Relaxed structures: Be

In pure Be, a fraction x of the Be atoms was replaced by Ca. Every composition used one cell of 8 atoms, and the atoms and the lattice relaxed.

Be (P63/mmc), relaxed in r2SCAN (VASP):
{"group": "P6_3/mmc", "cell": {"a": 2.26, "c": 3.577}, "sites": [["Be", "2d", "1/3", "2/3", 0.75]]}

CaBe3 (P63/mmc), relaxed in r2SCAN (VASP):
{"group": "P6_3/mmc", "cell": {"a": 6.353, "c": 3.663}, "sites": [["Be", "6h", 0.1121, 0.2241, 0.75], ["Ca", "2c", "1/3", "2/3", 0.25]]}

CaBe3 (P63/mmc), relaxed in PBEsol (VASP):
{"group": "P6_3/mmc", "cell": {"a": 6.273, "c": 3.641}, "sites": [["Be", "6h", 0.1132, 0.2264, 0.75], ["Ca", "2c", "1/3", "2/3", 0.25]]}

CaBe (Pmma), relaxed in r2SCAN (VASP):
{"group": "Pmma", "cell": {"a": 4.043, "b": 3.647, "c": 7.051}, "sites": [["Be", "2e", 0.25, 0, 0.0544], ["Ca", "2f", 0.25, 0.5, 0.7414]]}

CaBe (Pmma), relaxed in PBEsol (VASP):
{"group": "Pmma", "cell": {"a": 4.016, "b": 3.561, "c": 6.846}, "sites": [["Be", "2e", 0.25, 0, 0.0595], ["Ca", "2f", 0.25, 0.5, 0.7365]]}

Ca7Be (P-6m2), unstable to distortion according to a learned potential, relaxed in PBEsol (VASP):
{"group": "P-6m2", "cell": {"a": 7.433, "c": 5.927}, "sites": [["Be", "1a", 0, 0, 0], ["Ca", "1d", "1/3", "2/3", 0.5], ["Ca", "3j", 0.0007, 0.5003, 0], ["Ca", "3k", 0.3194, 0.1597, 0.5]]}
